Crystal record: VSn2O6 (P42/mnm)

This crystal was modelled from MoSn2O6 (P42/mnm) by replacing Mo by V.

How was it computed?
Structure relaxed by r2SCAN in the program VASP. Also run on that structure: the hybrid HSE06 (VASP).

Computing times, on virtual CPUs of a shared Intel Xeon server
Method | k-points | One run
r2SCAN (VASP) | 6×6×3 | 4.5 min on 8 CPUs
LAK (VASP) | 6×6×3 | 19 min on 2 CPUs
HSE06 (VASP) | 4×4×2 | 49 min on 16 CPUs
One run is the wall time to compute the 18-atom cell from scratch, at fixed geometry with those k-points, plus any analysis of its bands, orbitals and charges, which differs between methods.

Bulk VSn2O6 was computed with parallel spins. At its relaxed geometry under PBEsol, one antiparallel start ends about 15 meV per magnetic atom lower, so the moment, gap and stability given are not the ground state's.

What does the calculation predict?
Property | Method and value
Band gap (eV) | r2SCAN gives 0.77, HSE06 gives 2.99
Formation energy (eV/atom) | r2SCAN gives −2.133
Spin moment per atom (μB) | r2SCAN gives 0.11, HSE06 gives 0.11
Volume per atom (Å³) | r2SCAN gives 11.36

In r2SCAN the valence edge is mainly V d; the conduction edge is mainly V d. PBEsol in the program VASP disagrees on the band gap, giving 0.02 eV. PBEsol+DMFT in the program w2dynamics has no result, as its self-consistent loop didn't settle.

What is known of its stability?
At 0 K, the machine-learned potential PET-OMat-S finds no imaginary vibration in a supercell of 72 atoms.

Where are the atoms?
The crystal is tetragonal (P42/mnm). Its primitive cell in fractional coordinates:
a, b, c = 4.655, 4.655, 9.435 Å; α, β, γ = 90°, 90°, 90°
O 0.2916 0.2916 0
O 0.7084 0.7084 0
O 0.2084 0.7916 0.5
O 0.7916 0.2084 0.5
O 0.3101 0.3101 0.3407
O 0.6899 0.6899 0.6593
O 0.1899 0.8101 0.8407
O 0.8101 0.1899 0.1593
O 0.6899 0.6899 0.3407
O 0.3101 0.3101 0.6593
O 0.8101 0.1899 0.8407
O 0.1899 0.8101 0.1593
V 0 0 0
V 0.5 0.5 0.5
Sn 0 0 0.3334
Sn 0 0 0.6666
Sn 0.5 0.5 0.8334
Sn 0.5 0.5 0.1666